Relaxed structures: SnSb2Te4

One point defect at a time was put into SnSb2Te4: Te-on-Sn antisite; Te-on-Sb antisite; O interstitial. The perfect cell has 28 atoms. Its lattice was held, and the atoms relaxed.

A neutral Te-on-Sn antisite in SnSb2Te4 (R-3m), 28-atom cell, spin-polarized, relaxed in r2SCAN+rVV10 (VASP):
{"group": "R-3m", "cell": {"a": 8.675, "c": 42.181}, "sites": [["Sb", "6c", 0, 0, 0.4223], ["Sb", "18h", 0.0031, 0.5016, 0.4262], ["Sn", "9e", 0, 0.5, 0], ["Te", "3a", 0, 0, 0], ["Te", "6c", 0, 0, 0.1318], ["Te", "6c", 0, 0, 0.2884], ["Te", "18h", 0.0018, 0.5009, 0.8684], ["Te", "18h", 0.0063, 0.5032, 0.288]]}

A neutral Te-on-Sn antisite in SnSb2Te4 (R-3m), 28-atom cell, spin-polarized, relaxed in rev-vdW-DF2 (VASP) (doubtful):
{"group": "R-3m", "cell": {"a": 8.732, "c": 41.509}, "sites": [["Sb", "6c", 0, 0, 0.4237], ["Sb", "18h", 0.0034, 0.5017, 0.4285], ["Sn", "9e", 0, 0.5, 0], ["Te", "3a", 0, 0, 0], ["Te", "6c", 0, 0, 0.1355], ["Te", "6c", 0, 0, 0.2872], ["Te", "18h", 0.0002, 0.5001, 0.1352], ["Te", "18h", 0.004, 0.502, 0.2867]]}

A neutral Te-on-Sb antisite in SnSb2Te4 (R-3m), 28-atom cell, relaxed in r2SCAN+rVV10 (VASP):
{"group": "R3m", "cell": {"a": 8.675, "c": 42.181}, "sites": [["Sb", "3a", 0, 0, 0.9243], ["Sb", "9b", 0.0006, 0.5003, 0.9253], ["Sb", "9b", 0.1668, 0.3337, 0.4085], ["Sn", "3a", 0, 0, 0.4999], ["Sn", "9b", 0.0006, 0.5003, 0.5003], ["Te", "3a", 0, 0, 0.0752], ["Te", "3a", 0, 0, 0.2116], ["Te", "3a", 0, 0, 0.369], ["Te", "3a", 0, 0, 0.6321], ["Te", "3a", 0, 0, 0.7888], ["Te", "9b", 0.0086, 0.5043, 0.3686], ["Te", "9b", 0.1668, 0.3336, 0.5443], ["Te", "9b", 0.1671, 0.3342, 0.9641], ["Te", "9b", 0.1677, 0.3354, 0.122]]}

A neutral Te-on-Sb antisite in SnSb2Te4 (R-3m), 28-atom cell, relaxed in rev-vdW-DF2 (VASP):
{"group": "R3m", "cell": {"a": 8.732, "c": 41.509}, "sites": [["Sb", "3a", 0, 0, 0.5738], ["Sb", "9b", 0.0001, 0.5, 0.4267], ["Sb", "9b", 0.1667, 0.3335, 0.9061], ["Sn", "3a", 0, 0, 0.0002], ["Sn", "9b", 0.167, 0.3339, 0.333], ["Te", "3a", 0, 0, 0.134], ["Te", "3a", 0, 0, 0.287], ["Te", "3a", 0, 0, 0.4273], ["Te", "3a", 0, 0, 0.7124], ["Te", "3a", 0, 0, 0.8639], ["Te", "9b", 0.0005, 0.5003, 0.8662], ["Te", "9b", 0.0011, 0.5006, 0.7126], ["Te", "9b", 0.1668, 0.3335, 0.6211], ["Te", "9b", 0.1702, 0.3403, 0.4681]]}

A neutral O interstitial in SnSb2Te4 (R-3m), 28-atom cell, relaxed in r2SCAN+rVV10 (VASP):
29
Lattice="-4.3375 7.5128 0 -4.3375 -7.5128 0 0 5.0085 14.0604" pbc="T T T"
Sn -2.186 -3.769 0.031
Sn -0.035 -0.028 0.003
Sn -2.195 3.744 0.017
Sn -4.413 -0.037 0.053
Te -4.361 -2.532 1.927
Te -6.558 1.237 1.911
Te -2.237 1.212 1.862
Te -4.356 4.995 1.899
Sb -6.523 -1.266 3.845
Sb -2.164 -1.247 3.877
Sb -4.374 2.465 3.853
Sb -4.509 -5.069 3.965
Te -4.365 -0.026 5.539
Te -2.316 3.732 5.533
Te -4.39 7.451 5.539
O -7.824 3.183 5.564
Te -6.079 3.99 5.798
Te -4.343 -2.52 8.569
Te -2.197 1.234 8.561
Te -6.523 1.259 8.565
Te -4.291 5.041 8.655
Sb -4.355 2.48 10.224
Sb -6.536 6.26 10.234
Sb -4.361 10.008 10.236
Sb -2.149 6.27 10.265
Te -4.333 0.005 12.227
Te -6.547 3.732 12.186
Te -2.192 3.751 12.214
Te -4.352 7.497 12.223

A neutral O interstitial in SnSb2Te4 (R-3m), 28-atom cell, relaxed in rev-vdW-DF2 (VASP):
29
Lattice="-4.3662 7.5624 0 -4.3662 -7.5624 0 0 5.0416 13.8363" pbc="T T T"
Sn -4.45 -0.043 0.025
Sn -0.033 -0.03 0.002
Sn -2.203 3.768 0.021
Sn -6.554 3.772 0.051
Te -4.385 -2.554 1.94
Te -6.608 1.24 1.918
Te -2.272 1.205 1.854
Te -4.379 5.027 1.914
Sb -4.558 -5.112 3.917
Sb -6.573 -1.289 3.875
Sb -2.174 -1.264 3.889
Sb -4.414 2.46 3.851
O -7.945 3.256 5.537
Te -2.341 3.742 5.547
Te -4.389 -0.034 5.571
Te -4.412 7.506 5.56
Te -6.142 3.992 5.811
Te -4.368 -2.524 8.323
Te -2.206 1.244 8.299
Te -6.554 1.27 8.313
Te -4.295 5.09 8.43
Sb -4.371 2.505 9.993
Sb -6.57 6.308 10.008
Sb -4.386 10.076 9.986
Sb -2.13 6.331 10.056
Te -6.593 3.753 11.937
Te -4.349 0.012 11.995
Te -2.201 3.776 11.973
Te -4.376 7.549 11.986
